Computed properties of MnCu2TeO6 (R3)

The starting structure is a calculated one from the Alexandria database (agm004949245).

Method
VASP relaxed the cell in PBEsol, with PBE PAW potentials (O, Mn_pv, Cu, Te), a 520 eV cutoff, Gaussian smearing of 0.1 eV. That geometry also served for the hybrid HSE06 (VASP).

Computing times, on virtual CPUs of a shared AMD EPYC server
Method | k-points | One run
PBEsol (VASP) | 8×8×8 | 14 min on 16 CPUs
MS-PBEl (VASP) | 8×8×8 | 10 min on 16 CPUs
HSE06 (VASP) | 5×5×5 | 4 h on 16 CPUs
One run is the wall time to compute the 10-atom cell from scratch, at fixed geometry with those k-points, plus any analysis of its bands, orbitals and charges, which differs between methods.

The formation energy's elemental references include antiferromagnetic fcc Mn. The spins were started parallel, and another order may lie lower.

Structure
The crystal is trigonal (R3). Its primitive cell in JSON:
{"lattice_angstrom": [[-2.5928, -1.497, -4.4784], [0.0, 2.994, -4.4784], [2.5928, -1.497, -4.4784]], "species": ["O", "O", "O", "O", "O", "O", "Mn", "Cu", "Cu", "Te"], "fractional": [[0.0546, 0.703, 0.4325], [0.703, 0.4325, 0.0546], [0.4325, 0.0546, 0.703], [0.5915, 0.9157, 0.1792], [0.9157, 0.1792, 0.5915], [0.1792, 0.5915, 0.9157], [0.8039, 0.8039, 0.8039], [0.0139, 0.0139, 0.0139], [0.5468, 0.5468, 0.5468], [0.3096, 0.3096, 0.3096]]}

Stability
At 0 K, the machine-learned potential MACE-MPA-0 finds no imaginary vibration in a supercell of 80 atoms.

Properties
Method | Formation energy (eV/atom) | Spin moment per atom (μB) | Volume per atom (Å³)
PBEsol | −0.988 | 0.20 | 10.43
HSE06 | n/a | 0.30 | n/a

It has no band gap in PBEsol, and the states at the Fermi level are mainly Cu d and O p. The machine-learned potential MACE-MPA-0 disagrees on the volume per atom, giving 11.36 Å³. PBEsol+DMFT in the program w2dynamics has no result, as it moved more charge than its fixed density allows.